Computed properties of Fe2SiSe (Cmcm)

Fe2SiSe was derived from Sc2SiSe (Cmcm) by replacing Sc by Fe.

We optimised the atoms and lattice with plane-wave r2SCAN in VASP, keeping the symmetry. We then ran the hybrid HSE06 (VASP) on the result. For comparison we relaxed it with PBEsol (VASP) and the machine-learned potential SevenNet-l3i5.

Computing times, on virtual CPUs of a shared AMD EPYC server
Method | k-points | One run
r2SCAN (VASP) | 10×9×9 | not given
PBEsol (VASP) | 10×9×9 | not given
HSE06 (VASP) | 6×5×5 | not given
SevenNet-l3i5 | n/a | under 1 s on 1 CPU
PBEsol+DMFT (w2dynamics) | 12×10×12 | 18 min on 8 CPUs
One run is the wall time to compute the 8-atom cell from scratch, at fixed geometry with those k-points, plus any analysis of its bands, orbitals and charges, which differs between methods. DMFT's k-points and times are for primitive cells, which can have fewer atoms, and one run covers its bands and all the iterations of its loop.

The cell's proportions changed by 30% as it relaxed. A machine-learned potential finds that this structure, once disturbed, distorts and gains at least 12 meV per atom. r2SCAN tends to overstate a metal's moments. The density of states is a broadened average over interpolated bands, and can be 20% or more from the value at the Fermi level itself. The spins were started parallel, and another order may lie lower.

The crystal is orthorhombic (Cmcm). Its primitive cell in extended XYZ format, in Å:
8
Lattice="0 0 -3.7193 -3.0119 0 0 -1.506 10.4584 0" pbc="T T T"
Si -3.012 9.715 -2.789
Si -1.506 0.743 -0.93
Fe -3.012 1.125 -2.789
Fe -1.506 9.333 -0.93
Fe -3.012 7.447 -2.789
Fe -1.506 3.012 -0.93
Se -3.012 3.639 -2.789
Se -1.506 6.819 -0.93

Property | r2SCAN | HSE06 | PBEsol | SevenNet-l3i5
Formation energy (eV/atom) | 0.000 | n/a | −0.193 | −0.337
Spin moment per atom (μB) | 0.94 | 1.27 | 0.49 | n/a
Volume per atom (Å³) | 14.64 | n/a | 13.08 | 14.69
Bulk modulus (GPa) | n/a | n/a | n/a | 122
Density of states within 0.4 eV of E_F (states/eV per atom) | 0.67 | n/a | 0.89 | n/a

It has no band gap in r2SCAN, and the states at the Fermi level are mainly Fe d. Dynamical mean-field theory (PBEsol+DMFT in w2dynamics; U = 6.6 eV and J = 0.82 eV on Fe d; a static U of 3 eV on Se p) describes the paramagnet at 600 K. Such results depend on U and J, and some true Mott insulators stay metals. The paramagnet is a metal whose quasiparticles are damped, so its mass enhancement is rough. It has a mass enhancement of 3.8 and unscreened d moments of up to 1.8 μB.

At 0 K, SevenNet-l3i5 finds a vibration that is very soft or unstable.